Crystal record: Al7InGa2P10 (Pm)

Al7InGa2P10 was modelled from In4GaP5 (R3m; itself made from InP by substitution) by replacing 87.5% of the In by Al in an ordered pattern.

Method
PBE: plane-wave DFT, gave the structure
HSE03: hybrid DFT, at the PBE geometry

Computing times, on virtual CPUs of a shared Intel Xeon (Granite Rapids) server
Method | k-points | One run
PBE | 6×3×2 | 2.9 min on 1 CPU
r2SCAN+D3(BJ)-ATM | 6×3×2 | 1.8 min on 1 CPU
HSE03 | 3×2×1 | 3.3 min on 1 CPU
One run is the wall time to compute the 20-atom cell from scratch, at fixed geometry with those k-points, plus any analysis of its bands, orbitals and charges, which differs between methods.

The formation energy's elemental references include orthorhombic P.

Structure
The crystal is monoclinic (Pm). Its primitive cell in fractional coordinates:
a, b, c = 3.926, 6.796, 16.183 Å; α, β, γ = 98.02°, 90°, 90°
P 0 0.9493 0.8516
P 0.5 0.4508 0.8492
P 0.5 0.0507 0.6539
P 0 0.5506 0.6499
P 0 0.136 0.4576
P 0.5 0.6673 0.4534
P 0 0.7497 0.2498
P 0.5 0.247 0.2398
P 0.5 0.8476 0.0488
P 0 0.3505 0.0462
Ga 0.5 0.1001 0.8026
Ga 0 0.6006 0.7996
Al 0 0.9991 0.0004
Al 0.5 0.5 0.9976
Al 0 0.1992 0.6052
Al 0.5 0.7034 0.6023
Al 0 0.7998 0.4001
Al 0.5 0.8962 0.1979
Al 0 0.4016 0.1951
In 0.5 0.3005 0.399

Properties
Property | Method and value
Band gap (eV) | PBE gives 1.49, HSE03 gives 2.02
Formation energy (eV/atom) | PBE gives −0.547
Volume per atom (Å³) | PBE gives 21.38

In PBE the gap is nearly direct in this ordered cell; the valence edge is mainly P p; the conduction edge is mainly Al p and P s.

Stability
At 0 K, the machine-learned potential MACE-MPA-0+D3(BJ) finds no imaginary vibration in a supercell of 80 atoms. Its PBE energy of mixing from In4GaP5 and Al4GaP5 in the R3m structure is +5 meV/atom.